Computed properties of ScInGa2O6 (Imm2)

This crystal was modelled from InGaO3 (P63/mmc) by replacing 50% of the In by Sc in an ordered pattern.

Structure relaxed by HSE06 in our DFT code. Also run on that structure: the hybrid HISS+SOC (our DFT code). Relaxed separately: r2SCAN (our DFT code).

Computing times, on virtual CPUs of a shared AMD EPYC server
Method | k-points | One run
HSE06 (our DFT code) | 6×6×6 | 7.2 min on 8 CPUs
r2SCAN (our DFT code) | 6×6×6 | 5.2 min on 1 CPU
MS1 (VASP) | 6×6×6 | not given
r2SCAN+D3(BJ) (our DFT code) | 6×6×6 | 2.2 min on 1 CPU
HISS+SOC (our DFT code) | 3×3×3 | 11 min on 6 CPUs
One run is the wall time to compute the 20-atom cell from scratch, at fixed geometry with those k-points, plus any analysis of its bands, orbitals and charges, which differs between methods.

HISS is a doubly range-separated hybrid on PBE, with exact exchange only at middle range.

The crystal is orthorhombic (Imm2). Its primitive cell in extended XYZ format, in Å:
20
Lattice="-3.2966 0 0 0 5.728 0 1.6483 -2.864 -11.9157" pbc="T T T"
O -1.648 2.877 -8.937
O 0 0.016 -8.937
O -1.648 2.849 -2.956
O 0 -0.015 -3.001
O -1.648 -0.976 -10.893
O 0 1.949 -10.895
O 0 3.852 -1.026
O -1.648 0.905 -1.017
O 0 3.769 -4.941
O -1.648 0.988 -4.932
O -1.648 -0.976 -6.981
O 0 1.949 -6.979
Ga -1.648 -0.943 -8.937
Ga 0 1.923 -8.937
Ga 0 3.806 -2.988
Ga -1.648 0.942 -2.97
Sc -1.648 2.861 -11.902
Sc -1.648 2.861 -5.971
In -1.648 2.865 -0.012
In 0 0.001 -5.946

Method | Band gap (eV) | Formation energy (eV/atom) | Volume per atom (Å³) | Harmonic-mean electron mass (m_e)
HSE06 | 4.08 | −2.307 | 11.25 | n/a
r2SCAN | 3.00 | −2.454 | 11.27 | 0.297
HISS+SOC | 5.09 | n/a | n/a | n/a

In HSE06 the gap is indirect.

At 0 K, PBEsol in our DFT code finds no imaginary vibration at the zone centre, though the machine-learned potential MACE-MPA-0 finds it unstable, with imaginary vibration in a supercell of 40 atoms (down to 76i cm⁻¹). Its HSE06 energy of mixing from InGaO3 and ScGaO3 in the P63/mmc structure is +14 meV/atom.